Relaxed structures: PbClBr

Films of PbClBr were cut with (001), (010) or (110) faces. Each has the bulk's composition, and bare surfaces. The in-plane lattice was held at the bulk's, and all atoms relaxed.

PbClBr (Pnma), relaxed in r2SCAN:
{"group": "Pnma", "cell": {"a": 7.836, "b": 4.617, "c": 9.31}, "sites": [["Br", "4c", 0.0256, 0.75, 0.6662], ["Cl", "4c", 0.1408, 0.75, 0.0696], ["Pb", "4c", 0.25, 0.75, 0.4041]]}

The (001) surface of PbClBr (Pnma), 13.7 Å film, relaxed in r2SCAN:
18
Lattice="7.8382 0 0 0 4.6148 0 0 0 25.2036" pbc="T T F"
Cl 0.158 1.154 5.967
Br 3.196 3.461 6.295
Pb 6.36 3.461 6.94
Pb 2.141 1.154 7.952
Br 5.352 1.154 8.626
Cl 0.447 3.461 8.853
Cl 3.995 3.461 11.133
Br 1.103 1.154 11.508
Pb 5.732 1.154 12.018
Pb 2.106 3.461 13.186
Br 6.735 3.461 13.696
Cl 3.843 1.154 14.071
Cl 7.391 1.154 16.351
Br 2.486 3.461 16.577
Pb 5.697 3.461 17.252
Pb 1.478 1.154 18.263
Br 4.642 1.154 18.909
Cl 7.68 3.461 19.236

The (001) surface of PbClBr (Pnma), 13.7 Å film, relaxed in PBEsol:
18
Lattice="7.708 0 0 0 4.5327 0 0 0 25.2036" pbc="T T F"
Cl 0.164 1.133 6.012
Br 3.165 3.4 6.334
Pb 6.259 3.4 6.98
Pb 2.13 1.133 8.019
Br 5.274 1.133 8.694
Cl 0.463 3.4 8.905
Cl 3.938 3.4 11.134
Br 1.084 1.133 11.485
Pb 5.647 1.133 12.006
Pb 2.061 3.4 13.198
Br 6.624 3.4 13.718
Cl 3.77 1.133 14.07
Cl 7.244 1.133 16.298
Br 2.434 3.4 16.509
Pb 5.577 3.4 17.184
Pb 1.449 1.133 18.224
Br 4.543 1.133 18.869
Cl 7.544 3.4 19.191

The (010) surface of PbClBr (Pnma), 9.1 Å film, relaxed in r2SCAN:
24
Lattice="9.3079 0 0 0 7.8382 0 0 0 19.7989" pbc="T T F"
Cl 5.33 2.99 5.967
Cl 8.632 6.91 5.967
Br 1.558 3.645 6.224
Br 3.096 7.565 6.224
Pb 8.168 1.877 6.877
Pb 5.794 5.796 6.877
Pb 3.531 2.206 7.901
Pb 1.123 6.125 7.901
Br 6.249 0.378 8.587
Br 7.713 4.297 8.587
Cl 0.643 1.125 8.756
Cl 4.011 5.044 8.756
Cl 5.297 2.795 11.042
Cl 8.665 6.714 11.042
Br 1.595 3.541 11.211
Br 3.059 7.46 11.211
Pb 8.185 1.713 11.898
Pb 5.777 5.633 11.898
Pb 3.514 2.042 12.922
Pb 1.14 5.961 12.922
Br 6.212 0.274 13.575
Br 7.75 4.193 13.575
Cl 0.676 0.929 13.832
Cl 3.978 4.848 13.832

The (010) surface of PbClBr (Pnma), 9.1 Å film, relaxed in PBEsol:
24
Lattice="9.1397 0 0 0 7.708 0 0 0 19.7989" pbc="T T F"
Cl 5.255 2.931 6.038
Cl 8.454 6.785 6.038
Br 1.52 3.563 6.29
Br 3.05 7.417 6.29
Pb 8.03 1.864 6.912
Pb 5.68 5.717 6.912
Pb 3.482 2.13 8.002
Pb 1.088 5.984 8.002
Br 6.128 0.368 8.657
Br 7.581 4.221 8.657
Cl 0.651 1.103 8.812
Cl 3.919 4.957 8.812
Cl 5.221 2.751 10.987
Cl 8.489 6.605 10.987
Br 1.559 3.486 11.142
Br 3.011 7.34 11.142
Pb 8.052 1.724 11.797
Pb 5.658 5.578 11.797
Pb 3.46 1.99 12.887
Pb 1.11 5.844 12.887
Br 6.09 0.291 13.509
Br 7.62 4.145 13.509
Cl 0.685 0.923 13.761
Cl 3.884 4.777 13.761

The (110) surface of PbClBr (Pnma), 7.8 Å film, relaxed in r2SCAN:
24
Lattice="9.0958 0 0 0 9.3079 0 0 0 20.5991" pbc="T T F"
Br 4.995 7.843 6.485
Cl 3.859 3.867 6.657
Cl 7.263 5.264 7.551
Pb 3.918 1.101 7.696
Pb 7.918 8.035 7.677
Br 6.692 1.537 8.21
Pb 4.575 5.607 8.507
Cl 0.973 0.609 8.585
Br 1.448 6.358 8.63
Pb 8.894 3.755 9.662
Cl 4.074 8.757 9.924
Br 3.016 3.113 10.16
Br 7.376 7.767 10.439
Cl 6.317 4.103 10.675
Pb 1.497 8.409 10.937
Br 8.943 1.704 11.969
Cl 0.323 5.263 12.014
Pb 5.817 0.953 12.092
Br 3.699 6.191 12.389
Pb 2.474 3.381 12.923
Pb 6.474 5.755 12.903
Cl 3.129 0.61 13.049
Cl 6.532 8.521 13.942
Br 5.396 3.189 14.114

The (110) surface of PbClBr (Pnma), 7.8 Å film, relaxed in PBEsol:
24
Lattice="8.9419 0 0 0 9.1397 0 0 0 20.5991" pbc="T T F"
Br 4.936 7.715 6.538
Cl 3.768 3.808 6.693
Cl 7.145 5.142 7.577
Pb 3.815 1.123 7.748
Pb 7.782 7.891 7.705
Br 6.609 1.519 8.293
Cl 0.964 0.619 8.599
Pb 4.481 5.527 8.581
Br 1.417 6.232 8.644
Pb 8.74 3.633 9.616
Cl 4.022 8.574 9.934
Br 2.973 3.055 10.129
Br 7.243 7.625 10.47
Cl 6.194 4.004 10.665
Pb 1.476 8.203 10.983
Pb 5.735 0.957 12.019
Br 8.798 1.662 11.955
Cl 0.31 5.189 12
Br 3.607 6.089 12.306
Pb 2.434 3.321 12.894
Pb 6.4 5.692 12.852
Cl 3.071 0.572 13.022
Cl 6.448 8.378 13.906
Br 5.28 3.145 14.061
